Monoclinic Bi3SbIn4O12 from first principles

This crystal was derived from BiInO3 (Pnma) by replacing 25% of the Bi by Sb in an ordered pattern.

The geometry is from r2SCAN (500 eV cutoff) under symmetry constraints. Values from the hybrid HSE06 and PBEsol follow a separate relaxation.

Computing times, on virtual CPUs of a shared AMD EPYC server
Method | k-points | One run
r2SCAN | 3×3×4 | 77 s on 1 CPU
PBEsol | 3×3×4 | 41 s on 1 CPU
r2SCAN+D4 | 3×3×4 | 43 s on 1 CPU
HSE06 | 3×3×3 | 1.7 min on 2 CPUs
HSE12 | 3×3×3 | 2.2 min on 2 CPUs
One run is the wall time to compute the 20-atom cell from scratch, at fixed geometry with those k-points, plus any analysis of its bands, orbitals and charges, which differs between methods. Semilocal runs correct the energies, forces and stresses of HSE06 and HSE12 for a coarse k-mesh, and a single run's time leaves them out.

Spin-orbit coupling is left out of the properties listed below, though the crystal holds Bi and Sb. The HSE06 k-mesh is coarse, which can put its gap about 0.05 eV off.

Property | Method and value
Band gap (eV) | r2SCAN gives 2.70, HSE06 gives 3.34, PBEsol gives 2.18
Formation energy (eV/atom) | r2SCAN gives −1.520, HSE06 gives −1.312, PBEsol gives −1.413
Volume per atom (Å³) | r2SCAN gives 13.68, HSE06 gives 13.61, PBEsol gives 13.57
Mean static permittivity | r2SCAN gives 38.0, PBEsol gives 72.1
Bulk modulus (GPa) | PBEsol gives 140

In r2SCAN the gap is indirect; the valence edge is mainly O p.

At 0 K, r2SCAN finds no imaginary vibration at the zone centre. Its r2SCAN energy of mixing from BiInO3 and SbInO3 in the Pnma structure is +3 meV/atom.

The crystal is monoclinic, Pm (No. 6), with a = 5.561 Å, b = 8.101 Å, c = 6.073 Å, β = 90.7°. Its sites are O 1b (0.634, 1/2, 0.466), 1a (0.372, 0, 0.547), 1a (0.137, 0, 0.043), 1b (0.844, 1/2, 0.950), 2c (0.672, 0.189, 0.185), 2c (0.340, 0.318, 0.818), 2c (0.156, 0.299, 0.325), 2c (0.832, 0.193, 0.689); In 2c (0.001, 0.251, 0.003), 2c (0.502, 0.251, 0.492); Sb 1b (0.486, 1/2, 0.015); Bi 1a (0.519, 0, 0.957), 1a (0.990, 0, 0.458), 1b (0.012, 1/2, 0.542).